Relaxed structures: ZnGeSb2

In ZnGeSb2, one Zn atom in 8 was replaced by In or Hg. All runs used one cell of 32 atoms, in which the atoms and the lattice relaxed.

ZnGeSb2 (P-4m2), relaxed in PBE (VASP):
{"group": "P-4m2", "cell": {"a": 4.327, "c": 5.521}, "sites": [["Ge", "1a", 0, 0, 0], ["Sb", "2g", 0, 0.5, 0.6738], ["Zn", "1b", 0.5, 0.5, 0]]}

In substituting for Zn in ZnGeSb2 (P-4m2), 1 in 8, relaxed in PBE (VASP):
{"group": "I-42m", "cell": {"a": 12.378, "c": 10.934}, "sites": [["Ge", "8f", 0, 0.2585, 0], ["Ge", "8g", 0, 0.2458, 0.5], ["In", "2a", 0, 0, 0], ["Sb", "8i", 0.1224, 0.1224, 0.3345], ["Sb", "8i", 0.1359, 0.1359, 0.8373], ["Sb", "16j", 0.1204, 0.3728, 0.6648], ["Zn", "2b", 0, 0, 0.5], ["Zn", "4c", 0, 0.5, 0], ["Zn", "8i", 0.2447, 0.2447, 0.5054]]}

Hg substituting for Zn in ZnGeSb2 (P-4m2), 1 in 8, relaxed in PBE (VASP):
{"group": "I-42m", "cell": {"a": 12.304, "c": 11.005}, "sites": [["Ge", "8f", 0, 0.2555, 0], ["Ge", "8g", 0, 0.2454, 0.5], ["Hg", "2a", 0, 0, 0], ["Sb", "8i", 0.1211, 0.1211, 0.3339], ["Sb", "8i", 0.1375, 0.1375, 0.8355], ["Sb", "16j", 0.1208, 0.3723, 0.6643], ["Zn", "2b", 0, 0, 0.5], ["Zn", "4c", 0, 0.5, 0], ["Zn", "8i", 0.2448, 0.2448, 0.5042]]}
